Relaxed structures from a DFT study of Mn on In's site in In2O3 (Ia-3)

They can include metastable forms and reference structures, such as a clean host or a free molecule. Learned potentials proposed many of the starting structures, and made any amorphous part.

A periodic cell (In31MnO48, charge +1, atomic moments summing to 2.9 μB), relaxed in r2SCAN:
80
Lattice="0 0 -10.1568 0 10.1568 0 10.1568 0 0" pbc="T T T"
In 7.627 7.289 -10.151
In 0.041 0.033 -10.14
In 5.068 0.032 -10.145
In 2.506 2.885 -10.145
In 2.565 7.995 -10.127
O 6.489 3.738 -9.184
O 1.427 6.47 -9.176
O 8.808 8.826 -9.184
O 3.46 1.244 -9.046
O 9.191 1.426 -8.818
O 0.956 3.686 -8.82
O 6.013 6.534 -8.829
O 6.407 0.982 -8.736
O 3.73 4.074 -8.732
O 8.803 6.065 -8.726
O 4.066 8.906 -8.695
O 1.51 9.291 -8.606
In 5.063 2.526 -7.958
In 0.024 7.625 -7.943
Mn 2.921 -0.001 -7.621
In 7.968 0 -7.62
In 2.191 5.078 -7.62
In 7.263 5.077 -7.62
In 0.024 2.53 -7.297
In 5.062 7.63 -7.282
O 1.51 0.865 -6.634
O 4.065 1.249 -6.547
O 8.804 4.091 -6.514
O 3.73 6.081 -6.507
O 6.407 9.173 -6.504
O 6.012 3.621 -6.41
O 0.955 6.469 -6.419
O 9.191 8.73 -6.422
O 3.46 8.911 -6.195
O 8.808 1.328 -6.056
O 1.429 3.685 -6.064
O 6.489 6.418 -6.056
In 2.565 2.16 -5.113
In 7.627 2.866 -5.089
In 5.078 5.086 -5.072
In 10.148 5.055 -5.079
In 2.506 7.271 -5.095
In 7.622 7.947 -5.073
In 0.042 10.122 -5.101
In 5.067 10.123 -5.095
O 6.497 1.328 -4.137
O 3.653 3.723 -4.132
O 8.732 6.411 -4.109
O 1.436 8.803 -4.085
O 0.985 1.411 -3.787
O 3.747 0.949 -3.691
O 9.182 3.641 -3.745
O 6.42 4.105 -3.66
O 1.33 6.037 -3.66
O 4.091 6.522 -3.746
O 6.03 8.723 -3.743
O 8.821 9.183 -3.659
In 5.08 2.54 -2.897
In 0.001 7.615 -2.865
In 2.204 -0.001 -2.542
In 7.277 -0.001 -2.541
In 2.87 5.078 -2.541
In 7.958 5.078 -2.541
In 0.001 2.54 -2.219
In 5.079 7.615 -2.185
O 8.821 0.972 -1.425
O 1.329 4.118 -1.424
O 6.42 6.051 -1.423
O 3.747 9.207 -1.392
O 6.03 1.431 -1.339
O 4.09 3.634 -1.337
O 9.182 6.515 -1.339
O 0.985 8.744 -1.296
O 1.437 1.353 -0.998
O 8.733 3.744 -0.975
O 3.653 6.432 -0.952
O 6.497 8.827 -0.945
In 7.623 2.209 -0.01
In 5.077 5.069 -0.011
In 10.147 5.1 -0.004

A periodic cell (In31MnO48, charge +3, atomic moments summing to 1 μB), relaxed in r2SCAN:
80
Lattice="0 0 -10.1568 0 10.1568 0 10.1568 0 0" pbc="T T T"
In 2.481 2.919 -10.153
In 5.14 10.105 -10.148
O 6.49 3.723 -9.162
O 1.426 6.491 -9.163
O 8.816 8.815 -9.179
O 3.312 1.117 -8.865
O 6.029 6.506 -8.856
O 9.181 1.417 -8.826
O 0.954 3.702 -8.823
O 6.372 0.974 -8.724
O 3.73 3.993 -8.714
O 8.805 6.05 -8.732
O 4.052 8.869 -8.733
O 1.498 9.305 -8.566
In 5.109 2.533 -7.893
In 10.135 7.584 -7.92
Mn 2.765 0 -7.619
In 7.972 0 -7.619
In 2.2 5.078 -7.619
In 7.273 5.078 -7.62
In 10.135 2.57 -7.318
In 5.108 7.623 -7.347
O 1.498 0.849 -6.671
O 4.049 1.286 -6.51
O 8.804 4.105 -6.508
O 3.731 6.161 -6.526
O 6.371 9.182 -6.516
O 6.027 3.65 -6.382
O 0.955 6.452 -6.416
O 9.18 8.738 -6.413
O 3.314 9.035 -6.376
O 8.817 1.34 -6.059
O 1.425 3.663 -6.076
O 6.489 6.432 -6.077
In 5.139 0.051 -5.093
In 2.576 2.195 -5.082
In 7.645 2.889 -5.071
In 5.09 5.117 -5.06
In 10.149 5.051 -5.07
In 2.481 7.237 -5.089
In 7.617 7.941 -5.067
In 0.002 10.131 -5.066
O 6.538 1.353 -4.111
O 3.666 3.751 -4.12
O 8.735 6.413 -4.111
O 1.48 8.817 -4.125
O 1.005 1.4 -3.777
O 4.082 6.548 -3.765
O 6.026 8.748 -3.764
O 3.772 0.958 -3.699
O 9.198 3.642 -3.74
O 6.423 4.116 -3.654
O 1.328 6.041 -3.652
O 8.832 9.172 -3.646
In 5.097 2.553 -2.879
In 0.006 7.612 -2.867
In 2.247 -0.001 -2.542
In 7.291 0 -2.542
In 2.874 5.079 -2.542
In 7.966 5.079 -2.542
In 0.006 2.543 -2.217
In 5.098 7.602 -2.204
O 8.832 0.983 -1.436
O 1.327 4.115 -1.431
O 6.423 6.039 -1.429
O 3.772 9.197 -1.385
O 6.025 1.407 -1.319
O 4.081 3.609 -1.32
O 9.2 6.513 -1.343
O 1.004 8.755 -1.305
O 1.48 1.338 -0.958
O 8.736 3.745 -0.973
O 3.667 6.405 -0.963
O 6.538 8.803 -0.972
In 0.002 0.024 -0.017
In 7.617 2.215 -0.016
In 5.091 5.038 -0.023
In 10.149 5.105 -0.013
In 7.645 7.266 -0.013
In 2.576 7.96 -0.001

A periodic cell (In63MnO96, charge +2, atomic moments summing to 2 μB), relaxed in r2SCAN:
160
Lattice="-10.1568 -10.1568 0 -10.1568 0 -10.1568 0 -10.1568 -10.1568" pbc="T T T"
In -20.289 -20.287 -20.306
O -11.492 -11.499 -19.337
O -14.267 -13.822 -18.977
O -16.582 -16.295 -18.889
In -13.044 -15.244 -17.77
In -12.335 -10.157 -17.775
In -10.157 -7.604 -17.46
In -15.233 -12.699 -17.436
O -8.644 -9.3 -16.809
O -16.257 -19.033 -16.681
O -16.575 -14.284 -16.671
O -13.874 -11.129 -16.663
O -14.29 -16.689 -16.558
O -11.104 -11.578 -16.573
O -18.894 -16.644 -16.225
O -13.812 -13.9 -16.205
O -11.492 -8.815 -16.212
In -7.586 -7.983 -15.258
In -12.691 -17.439 -15.231
In -15.233 -15.232 -15.227
In -17.776 -13.045 -15.236
In -12.694 -12.361 -15.23
In -15.226 -10.159 -15.24
In -10.132 -10.183 -15.243
In -10.155 -5.089 -15.234
O -13.816 -18.976 -14.275
O -16.659 -16.592 -14.281
O -11.579 -13.897 -14.267
O -8.694 -11.498 -14.282
O -13.791 -8.815 -14.269
O -9.168 -8.747 -13.953
O -11.129 -16.666 -13.895
O -16.208 -13.815 -13.889
O -14.26 -11.579 -13.89
O -11.119 -6.511 -13.9
O -13.892 -16.206 -13.811
O -18.974 -14.271 -13.813
O -8.82 -14.266 -13.813
O -11.479 -11.127 -13.816
O -6.409 -9.202 -13.848
In -15.228 -17.77 -13.038
In -10.158 -12.702 -13.035
In -17.435 -15.235 -12.696
In -12.355 -15.236 -12.697
In -13.034 -10.159 -12.696
In -7.944 -10.154 -12.693
In -2.877 -10.155 -12.696
In -12.35 -5.079 -12.696
In -10.158 -17.768 -12.357
In -15.228 -12.7 -12.354
In -10.15 -7.618 -12.37
In -5.075 -12.698 -12.348
O -11.48 -19.344 -11.576
O -8.82 -16.205 -11.579
O -13.892 -14.265 -11.582
O -6.409 -11.126 -11.581
O -11.502 -9.178 -11.591
O -8.818 -6.042 -11.579
O -11.129 -13.806 -11.499
O -9.18 -11.575 -11.512
O -16.566 -11.112 -11.545
O -14.293 -8.736 -11.478
O -4.103 -8.733 -11.502
O -6.051 -6.5 -11.504
O -11.12 -3.647 -11.492
O -19.323 -11.566 -11.439
O -11.58 -16.574 -11.126
O -16.659 -13.878 -11.111
O -6.498 -13.912 -11.127
O -13.817 -11.495 -11.117
O -3.635 -11.499 -11.123
O -8.733 -8.809 -11.15
O -11.578 -6.415 -11.13
In -15.233 -15.239 -10.166
In -10.164 -15.219 -10.162
In -12.691 -13.032 -10.162
In -7.614 -12.355 -10.158
In -10.161 -10.153 -10.164
In -5.07 -10.155 -10.152
In -12.697 -7.95 -10.165
In -2.537 -7.953 -10.162
In -7.62 -7.269 -10.155
In -15.23 -5.096 -10.162
In -10.155 -5.068 -10.158
In -12.684 -2.881 -10.152
In -7.653 -17.426 -10.142
In -17.742 -12.33 -10.134
In -15.226 -10.166 -10.145
O -8.724 -13.897 -9.185
O -11.589 -11.487 -9.185
O -6.498 -8.807 -9.188
O -13.825 -6.435 -9.174
O -3.655 -6.413 -9.187
O -8.735 -3.67 -9.167
O -16.903 -8.992 -8.962
O -9.198 -16.643 -8.821
O -14.29 -13.782 -8.835
O -6.043 -11.579 -8.818
O -11.148 -8.73 -8.819
O -0.947 -8.737 -8.819
O -9.188 -6.482 -8.815
O -11.507 -14.257 -8.732
O -16.256 -11.437 -8.712
O -8.819 -11.123 -8.739
O -13.942 -9.182 -8.73
O -3.717 -9.184 -8.729
O -6.418 -6.03 -8.721
O -11.497 -4.106 -8.723
O -8.644 -0.856 -8.584
In -10.158 -12.693 -7.958
In -5.076 -7.614 -7.956
In -15.233 -7.634 -7.927
In -10.155 -2.553 -7.933
In -7.96 -15.243 -7.619
Mn -17.464 -10.157 -7.617
In -12.363 -10.158 -7.618
In -7.276 -10.157 -7.618
In -7.959 -5.071 -7.616
In -2.888 -5.069 -7.622
In -10.158 -7.621 -7.279
In -5.076 -2.524 -7.309
O -13.942 -11.133 -6.506
O -8.819 -9.191 -6.496
O -11.507 -6.057 -6.503
O -1.341 -6.051 -6.512
O -6.425 -4.018 -6.503
O -9.188 -13.831 -6.42
O -11.148 -11.585 -6.416
O -6.044 -8.735 -6.418
O -4.11 -6.49 -6.415
O -9.197 -3.669 -6.413
O -6.746 -1.165 -6.273
O -11.59 -8.828 -6.051
O -8.725 -6.417 -6.05
O -3.669 -3.722 -6.062
O -6.498 -11.507 -6.048
In -12.698 -12.364 -5.07
In -10.161 -10.161 -5.072
In -15.226 -10.147 -5.09
In -7.613 -7.959 -5.077
In -2.527 -7.276 -5.084
In -10.164 -5.095 -5.073
In -5.073 -5.061 -5.073
In -7.652 -2.888 -5.092
O -8.731 -11.504 -4.086
O -6.497 -6.402 -4.108
O -1.421 -3.742 -4.106
O -6.066 -3.615 -3.761
O -4.136 -1.421 -3.758
O -6.409 -9.188 -3.654
O -9.18 -8.737 -3.724
O -3.736 -6.046 -3.655
O -11.502 -11.136 -3.644
In -10.149 -12.696 -2.865
In -5.074 -7.616 -2.888
In -7.943 -10.158 -2.542
In -7.279 -5.079 -2.539
O -3.736 -4.111 -1.424
O -6.066 -6.543 -1.318
O -8.695 -8.814 -0.954

A periodic cell (In63MnO96, atomic moments summing to 3.8 μB), relaxed in r2SCAN:
160
Lattice="-10.1568 -10.1568 0 -10.1568 0 -10.1568 0 -10.1568 -10.1568" pbc="T T T"
In -20.293 -20.291 -20.296
O -11.53 -11.496 -19.336
O -14.256 -13.803 -18.97
O -16.571 -16.182 -18.886
In -13.048 -15.249 -17.777
In -12.343 -10.156 -17.773
In -10.136 -7.625 -17.451
In -15.234 -12.699 -17.429
O -8.737 -9.272 -16.752
O -16.279 -19.018 -16.674
O -16.58 -14.264 -16.653
O -13.885 -11.127 -16.659
O -14.298 -16.693 -16.576
O -11.125 -11.587 -16.573
O -18.888 -16.617 -16.22
O -13.813 -13.905 -16.202
O -11.525 -8.817 -16.21
In -10.132 -10.179 -15.254
In -7.592 -7.995 -15.278
In -12.705 -17.443 -15.239
In -15.241 -15.243 -15.237
In -10.161 -15.242 -15.23
In -17.773 -13.041 -15.227
In -12.7 -12.359 -15.228
In -15.231 -10.158 -15.233
In -10.152 -5.088 -15.239
O -13.826 -18.981 -14.28
O -16.667 -16.59 -14.284
O -11.584 -13.898 -14.264
O -8.738 -11.504 -14.263
O -13.795 -8.819 -14.278
O -11.133 -16.666 -13.895
O -16.203 -13.818 -13.882
O -14.269 -11.585 -13.885
O -9.179 -8.734 -13.943
O -11.116 -6.507 -13.9
O -13.896 -16.206 -13.813
O -18.972 -14.27 -13.809
O -8.815 -14.269 -13.808
O -11.499 -11.126 -13.816
O -6.416 -9.188 -13.829
In -15.239 -17.776 -13.049
In -10.158 -12.697 -13.037
In -17.43 -15.235 -12.695
In -12.359 -15.234 -12.695
In -13.038 -10.158 -12.69
In -7.954 -10.16 -12.712
In -2.882 -10.153 -12.699
In -12.347 -5.078 -12.696
In -10.159 -17.772 -12.354
In -10.147 -7.621 -12.371
In -15.24 -12.692 -12.339
In -5.068 -12.697 -12.35
O -11.5 -19.342 -11.575
O -8.817 -16.2 -11.583
O -13.896 -14.262 -11.575
O -16.576 -11.125 -11.555
O -6.412 -11.12 -11.587
O -11.488 -9.186 -11.589
O -8.816 -6.043 -11.582
O -11.134 -13.802 -11.496
O -19.337 -11.578 -11.451
O -9.181 -11.578 -11.5
O -14.257 -8.726 -11.502
O -4.112 -8.726 -11.501
O -6.045 -6.494 -11.506
O -11.117 -3.651 -11.491
O -8.723 -8.811 -11.152
O -11.586 -16.571 -11.127
O -16.669 -13.878 -11.104
O -6.497 -13.888 -11.121
O -13.831 -11.486 -11.105
O -3.64 -11.493 -11.113
O -11.571 -6.418 -11.13
In -7.61 -17.426 -10.158
In -10.162 -15.227 -10.16
In -12.705 -13.024 -10.151
In -7.613 -12.349 -10.159
In -10.148 -10.153 -10.162
In -5.074 -10.154 -10.156
In -12.689 -7.957 -10.157
In -2.543 -7.952 -10.16
In -7.617 -7.272 -10.162
In -15.227 -5.075 -10.157
In -10.152 -5.07 -10.152
In -5.085 -5.068 -10.152
In -17.755 -12.319 -10.115
In -15.258 -10.122 -10.133
In -12.68 -2.876 -10.147
O -8.737 -13.886 -9.189
O -11.572 -11.492 -9.19
O -16.673 -8.795 -9.206
O -6.501 -8.812 -9.19
O -13.812 -6.421 -9.188
O -3.655 -6.404 -9.187
O -8.73 -3.7 -9.171
O -9.192 -16.648 -8.824
O -14.303 -13.768 -8.814
O -6.041 -11.579 -8.814
O -11.113 -8.731 -8.819
O -0.97 -8.727 -8.817
O -9.185 -6.491 -8.815
O -11.512 -14.256 -8.732
O -16.295 -11.438 -8.703
O -8.81 -11.122 -8.733
O -13.881 -9.183 -8.734
O -3.729 -9.183 -8.729
O -6.423 -6.048 -8.736
O -11.492 -4.106 -8.72
O -8.746 -0.893 -8.645
In -10.155 -12.694 -7.96
In -15.268 -7.647 -7.972
In -5.077 -7.613 -7.96
In -10.138 -2.534 -7.941
In -7.959 -15.234 -7.623
Mn -17.519 -10.167 -7.618
In -12.35 -10.157 -7.617
In -7.27 -10.156 -7.616
In -7.959 -5.079 -7.61
In -2.892 -5.062 -7.612
In -10.155 -7.62 -7.273
In -5.111 -2.508 -7.258
O -13.882 -11.131 -6.501
O -8.81 -9.191 -6.499
O -11.51 -6.055 -6.502
O -1.335 -6.051 -6.515
O -6.414 -4.128 -6.503
O -9.186 -13.822 -6.418
O -11.114 -11.584 -6.415
O -6.041 -8.735 -6.419
O -4.099 -6.508 -6.42
O -9.191 -3.662 -6.409
O -6.501 -11.501 -6.042
O -11.575 -8.822 -6.044
O -8.736 -6.426 -6.044
O -3.657 -3.734 -6.046
O -6.52 -1.356 -6.027
In -12.69 -12.356 -5.075
In -10.15 -10.16 -5.071
In -7.613 -7.964 -5.075
In -2.522 -7.28 -5.088
In -5.07 -5.081 -5.076
In -7.609 -2.886 -5.075
In -5.099 -0.028 -5.1
O -8.723 -11.501 -4.083
O -6.496 -6.425 -4.113
O -1.414 -3.739 -4.105
O -9.182 -8.733 -3.734
O -3.722 -6.051 -3.659
O -6.038 -3.665 -3.728
O -4.101 -1.427 -3.732
O -11.489 -11.128 -3.644
O -6.411 -9.194 -3.645
In -10.148 -12.693 -2.864
In -5.067 -7.614 -2.884
In -7.956 -10.151 -2.522
In -7.269 -5.079 -2.538
O -3.723 -4.105 -1.419
O -6.038 -6.492 -1.349
O -8.741 -8.809 -0.973

A periodic cell (In63MnO96, charge +1, atomic moments summing to 2.9 μB), relaxed in r2SCAN:
160
Lattice="-10.1568 -10.1568 0 -10.1568 0 -10.1568 0 -10.1568 -10.1568" pbc="T T T"
In -20.267 -20.285 -20.29
O -11.494 -11.496 -19.339
O -14.26 -13.813 -18.976
O -16.576 -16.247 -18.891
In -13.043 -15.242 -17.774
In -12.329 -10.157 -17.774
In -10.125 -7.624 -17.452
In -15.23 -12.698 -17.433
O -8.645 -9.28 -16.783
O -16.24 -19.062 -16.7
O -16.575 -14.274 -16.664
O -13.874 -11.127 -16.662
O -14.3 -16.695 -16.57
O -11.105 -11.583 -16.576
O -18.882 -16.624 -16.22
O -13.811 -13.903 -16.203
O -11.495 -8.819 -16.21
In -10.11 -10.186 -15.259
In -7.592 -7.996 -15.271
In -12.702 -17.445 -15.236
In -15.236 -15.238 -15.232
In -17.773 -13.043 -15.234
In -12.691 -12.357 -15.231
In -15.226 -10.157 -15.238
In -10.151 -5.089 -15.239
O -13.827 -18.988 -14.284
O -16.661 -16.6 -14.288
O -11.584 -13.898 -14.264
O -8.718 -11.503 -14.259
O -13.792 -8.815 -14.272
O -11.136 -16.669 -13.897
O -16.204 -13.818 -13.884
O -14.263 -11.581 -13.887
O -6.414 -9.205 -13.851
O -9.171 -8.74 -13.945
O -11.117 -6.508 -13.9
O -13.896 -16.21 -13.813
O -18.971 -14.271 -13.812
O -8.821 -14.267 -13.812
O -11.485 -11.122 -13.821
In -15.235 -17.78 -13.047
In -10.16 -12.698 -13.034
In -17.431 -15.235 -12.696
In -12.359 -15.236 -12.697
In -13.033 -10.159 -12.695
In -7.953 -10.159 -12.699
In -2.876 -10.155 -12.697
In -12.349 -5.079 -12.696
In -10.16 -17.773 -12.358
In -10.147 -7.619 -12.371
In -15.235 -12.691 -12.346
In -5.074 -12.702 -12.348
O -11.486 -19.349 -11.571
O -8.822 -16.203 -11.58
O -13.896 -14.261 -11.579
O -6.41 -11.123 -11.585
O -11.497 -9.18 -11.588
O -8.814 -6.042 -11.58
O -11.136 -13.803 -11.496
O -9.184 -11.577 -11.499
O -16.571 -11.109 -11.542
O -14.281 -8.724 -11.487
O -4.106 -8.732 -11.504
O -6.047 -6.497 -11.508
O -11.117 -3.65 -11.493
O -19.327 -11.573 -11.448
O -11.584 -16.573 -11.128
O -16.662 -13.871 -11.103
O -6.5 -13.903 -11.127
O -13.828 -11.483 -11.108
O -3.636 -11.499 -11.12
O -8.729 -8.81 -11.147
O -11.572 -6.415 -11.13
In -15.236 -15.233 -10.16
In -10.165 -15.223 -10.163
In -12.702 -13.026 -10.157
In -7.615 -12.351 -10.159
In -10.157 -10.152 -10.16
In -5.069 -10.156 -10.154
In -2.534 -7.957 -10.161
In -12.691 -7.949 -10.162
In -7.616 -7.271 -10.158
In -15.231 -5.087 -10.161
In -10.151 -5.067 -10.153
In -7.643 -17.437 -10.14
In -17.748 -12.318 -10.121
In -15.247 -10.126 -10.146
In -12.675 -2.877 -10.148
O -8.73 -13.892 -9.187
O -11.587 -11.488 -9.185
O -6.496 -8.811 -9.19
O -13.82 -6.427 -9.182
O -3.653 -6.41 -9.189
O -8.723 -3.69 -9.171
O -16.846 -8.912 -9.045
O -9.195 -16.642 -8.822
O -14.3 -13.775 -8.823
O -6.042 -11.581 -8.817
O -11.137 -8.731 -8.817
O -0.949 -8.732 -8.816
O -9.186 -6.489 -8.814
O -11.511 -14.255 -8.734
O -16.239 -11.407 -8.692
O -8.816 -11.123 -8.734
O -13.92 -9.174 -8.736
O -3.717 -9.187 -8.73
O -6.418 -6.04 -8.729
O -11.488 -4.101 -8.719
O -8.644 -0.876 -8.609
In -10.158 -12.694 -7.96
In -15.25 -7.633 -7.958
In -5.073 -7.616 -7.959
In -10.125 -2.533 -7.94
In -7.958 -15.236 -7.622
Mn -17.393 -10.156 -7.618
In -12.365 -10.158 -7.618
In -7.271 -10.157 -7.618
In -7.957 -5.077 -7.612
In -2.886 -5.071 -7.618
In -10.158 -7.621 -7.276
In -5.093 -2.523 -7.277
O -13.92 -11.14 -6.5
O -8.816 -9.191 -6.502
O -11.511 -6.059 -6.502
O -1.332 -6.056 -6.517
O -6.419 -4.067 -6.502
O -9.186 -13.824 -6.421
O -11.137 -11.584 -6.418
O -6.042 -8.734 -6.419
O -4.103 -6.499 -6.417
O -9.195 -3.671 -6.413
O -6.689 -1.245 -6.19
O -11.588 -8.827 -6.051
O -3.664 -3.729 -6.054
O -6.496 -11.503 -6.045
O -8.731 -6.422 -6.048
In -12.691 -12.365 -5.073
In -10.157 -10.161 -5.076
In -7.614 -7.963 -5.078
In -2.519 -7.28 -5.088
In -10.165 -5.091 -5.072
In -5.074 -5.069 -5.074
In -7.642 -2.876 -5.095
In -5.091 -0.03 -5.091
O -8.728 -11.503 -4.088
O -6.498 -6.412 -4.109
O -1.415 -3.742 -4.106
O -6.061 -3.629 -3.753
O -6.41 -9.191 -3.651
O -9.184 -8.736 -3.737
O -3.731 -6.048 -3.658
O -4.125 -1.432 -3.749
O -11.497 -11.134 -3.647
In -10.147 -12.695 -2.864
In -5.074 -7.612 -2.888
In -7.953 -10.154 -2.537
In -7.281 -5.079 -2.54
O -3.731 -4.109 -1.421
O -6.061 -6.53 -1.326
O -8.719 -8.81 -0.976

A periodic cell (In63MnO96, charge +3, atomic moments summing to 1.1 μB), relaxed in r2SCAN:
160
Lattice="-10.1568 -10.1568 0 -10.1568 0 -10.1568 0 -10.1568 -10.1568" pbc="T T T"
In -20.287 -20.287 -20.306
O -11.489 -11.498 -19.334
O -14.272 -13.817 -18.982
O -16.585 -16.297 -18.893
In -13.044 -15.245 -17.776
In -12.337 -10.157 -17.774
In -10.155 -7.608 -17.463
In -15.235 -12.7 -17.439
O -8.635 -9.302 -16.818
O -16.257 -19.025 -16.674
O -16.575 -14.284 -16.673
O -13.877 -11.129 -16.663
O -14.288 -16.688 -16.557
O -11.106 -11.576 -16.572
O -18.895 -16.646 -16.23
O -13.811 -13.9 -16.211
O -11.489 -8.816 -16.214
In -7.583 -7.981 -15.261
In -12.692 -17.437 -15.233
In -15.233 -15.233 -15.23
In -10.167 -15.249 -15.229
In -17.777 -13.044 -15.236
In -12.696 -12.361 -15.231
In -15.228 -10.157 -15.24
In -10.13 -10.184 -15.244
In -10.158 -5.092 -15.237
O -13.814 -18.977 -14.274
O -16.656 -16.592 -14.28
O -11.586 -13.899 -14.266
O -8.695 -11.494 -14.279
O -13.789 -8.821 -14.271
O -9.164 -8.745 -13.958
O -11.131 -16.665 -13.899
O -16.209 -13.814 -13.892
O -14.259 -11.577 -13.89
O -11.121 -6.516 -13.907
O -13.896 -16.208 -13.809
O -18.973 -14.275 -13.812
O -8.826 -14.258 -13.808
O -11.478 -11.13 -13.814
O -6.406 -9.199 -13.839
In -15.228 -17.772 -13.033
In -10.163 -12.702 -13.03
In -17.429 -15.235 -12.696
In -12.359 -15.235 -12.697
In -13.034 -10.16 -12.696
In -7.942 -10.155 -12.694
In -2.876 -10.155 -12.695
In -12.349 -5.08 -12.697
In -10.162 -17.769 -12.364
In -15.232 -12.697 -12.358
In -10.149 -7.619 -12.379
In -5.073 -12.702 -12.349
O -11.478 -19.34 -11.578
O -8.828 -16.211 -11.582
O -13.895 -14.259 -11.583
O -16.564 -11.114 -11.552
O -6.409 -11.134 -11.582
O -11.499 -9.178 -11.594
O -8.816 -6.043 -11.581
O -11.133 -13.805 -11.492
O -9.179 -11.574 -11.509
O -14.29 -8.734 -11.478
O -4.104 -8.735 -11.5
O -6.051 -6.498 -11.5
O -11.12 -3.646 -11.489
O -19.32 -11.57 -11.436
O -8.734 -8.807 -11.152
O -11.586 -16.571 -11.124
O -16.658 -13.879 -11.111
O -6.503 -13.915 -11.126
O -13.817 -11.495 -11.116
O -3.633 -11.493 -11.123
O -11.576 -6.415 -11.133
In -15.233 -15.237 -10.164
In -10.167 -15.223 -10.162
In -12.695 -13.032 -10.159
In -7.614 -12.358 -10.16
In -5.07 -10.157 -10.154
In -10.161 -10.15 -10.166
In -2.54 -7.952 -10.162
In -12.698 -7.947 -10.166
In -7.618 -7.271 -10.159
In -15.229 -5.098 -10.164
In -10.157 -5.069 -10.156
In -12.685 -2.877 -10.151
In -7.652 -17.434 -10.143
In -17.739 -12.333 -10.131
In -15.232 -10.161 -10.143
O -8.728 -13.895 -9.185
O -11.586 -11.486 -9.187
O -6.498 -8.807 -9.193
O -13.825 -6.43 -9.175
O -3.655 -6.412 -9.184
O -8.736 -3.67 -9.161
O -16.884 -8.995 -8.969
O -9.199 -16.645 -8.823
O -14.29 -13.781 -8.836
O -6.051 -11.576 -8.816
O -11.146 -8.729 -8.821
O -0.952 -8.738 -8.821
O -9.183 -6.482 -8.816
O -11.507 -14.252 -8.727
O -16.257 -11.445 -8.717
O -8.822 -11.121 -8.741
O -13.936 -9.18 -8.73
O -3.72 -9.183 -8.729
O -6.419 -6.03 -8.72
O -11.499 -4.104 -8.724
O -8.636 -0.853 -8.579
In -10.157 -12.694 -7.951
In -5.079 -7.614 -7.957
In -15.234 -7.636 -7.928
In -10.156 -2.553 -7.93
In -7.958 -15.246 -7.621
Mn -17.449 -10.159 -7.617
In -12.366 -10.157 -7.617
In -7.277 -10.156 -7.62
In -7.959 -5.07 -7.612
In -2.89 -5.071 -7.617
In -10.159 -7.621 -7.282
In -5.079 -2.523 -7.308
O -13.938 -11.138 -6.505
O -8.822 -9.193 -6.498
O -11.505 -6.061 -6.508
O -1.346 -6.055 -6.515
O -6.429 -4.018 -6.498
O -9.186 -13.835 -6.418
O -11.149 -11.589 -6.416
O -6.052 -8.738 -6.422
O -4.118 -6.498 -6.412
O -9.198 -3.668 -6.411
O -6.73 -1.161 -6.266
O -8.726 -6.419 -6.05
O -3.672 -3.731 -6.059
O -6.499 -11.506 -6.046
O -11.589 -8.83 -6.05
In -12.698 -12.37 -5.07
In -15.23 -10.151 -5.092
In -10.162 -10.164 -5.07
In -7.617 -7.958 -5.074
In -2.528 -7.282 -5.086
In -5.074 -5.063 -5.07
In -7.652 -2.882 -5.09
O -8.732 -11.507 -4.085
O -6.503 -6.401 -4.107
O -1.419 -3.746 -4.104
O -6.068 -3.621 -3.757
O -4.136 -1.426 -3.759
O -6.407 -9.182 -3.655
O -9.18 -8.741 -3.727
O -3.738 -6.052 -3.652
O -11.5 -11.138 -3.643
In -10.148 -12.695 -2.86
In -5.074 -7.615 -2.883
In -7.943 -10.158 -2.543
In -7.287 -5.08 -2.537
O -3.737 -4.109 -1.428
O -6.069 -6.541 -1.319
O -8.698 -8.82 -0.956

A periodic cell (In31MnO48, charge +3, net moment 1 μB), relaxed in HSE06:
80
Lattice="0 0 -10.1568 0 10.1568 0 10.1568 0 0" pbc="T T T"
In 2.55 7.972 -10.137
In 5.168 10.096 -10.14
O 6.508 3.738 -9.169
O 1.429 6.479 -9.161
O 8.802 8.83 -9.174
O 3.17 1.204 -8.975
O 6.045 6.512 -8.86
O 9.156 1.428 -8.827
O 0.948 3.721 -8.823
O 6.345 0.984 -8.731
O 3.743 4.01 -8.724
O 8.81 6.071 -8.73
O 4.024 8.911 -8.593
O 1.449 9.275 -8.616
In 5.142 2.584 -7.906
In 10.155 7.606 -7.924
In 2.199 5.078 -7.619
In 7.303 5.078 -7.619
Mn 2.748 10.156 -7.623
In 7.971 10.156 -7.621
In 10.156 2.548 -7.315
In 5.141 7.572 -7.332
O 1.451 0.883 -6.629
O 4.027 1.243 -6.646
O 8.81 4.084 -6.51
O 3.744 6.144 -6.514
O 6.346 9.171 -6.509
O 6.045 3.644 -6.378
O 0.947 6.433 -6.417
O 9.157 8.727 -6.412
O 3.162 8.945 -6.275
O 8.801 1.324 -6.065
O 1.43 3.677 -6.078
O 6.508 6.417 -6.07
In 5.17 0.062 -5.101
In 2.55 2.182 -5.105
In 7.66 2.88 -5.07
In 10.139 5.041 -5.074
In 5.104 5.092 -5.054
In 2.47 7.161 -5.061
In 7.626 7.934 -5.055
In 0.018 10.128 -5.082
O 1.512 8.816 -4.152
O 6.54 1.351 -4.114
O 3.672 3.72 -4.128
O 8.741 6.407 -4.1
O 3.774 0.938 -3.761
O 1.015 1.389 -3.75
O 9.2 3.637 -3.744
O 6.431 4.104 -3.651
O 4.094 6.513 -3.747
O 6.042 8.749 -3.749
O 1.321 6.03 -3.637
O 8.851 9.167 -3.649
In 5.101 2.552 -2.884
In 0.008 7.611 -2.861
In 2.25 -0.001 -2.542
In 7.313 -0.001 -2.54
In 2.889 5.078 -2.542
In 7.969 5.078 -2.541
In 0.009 2.544 -2.222
In 5.101 7.604 -2.198
O 8.854 0.988 -1.434
O 1.321 4.125 -1.445
O 6.431 6.052 -1.431
O 6.043 1.408 -1.334
O 4.094 3.643 -1.335
O 9.2 6.519 -1.338
O 1.015 8.767 -1.334
O 3.773 9.217 -1.322
O 8.742 3.749 -0.983
O 3.672 6.435 -0.956
O 6.539 8.806 -0.968
O 1.516 1.339 -0.93
In 0.018 0.028 -0.001
In 7.627 2.222 -0.028
In 2.47 2.994 -0.022
In 5.104 5.064 -0.028
In 10.138 5.114 -0.008
In 7.659 7.276 -0.012
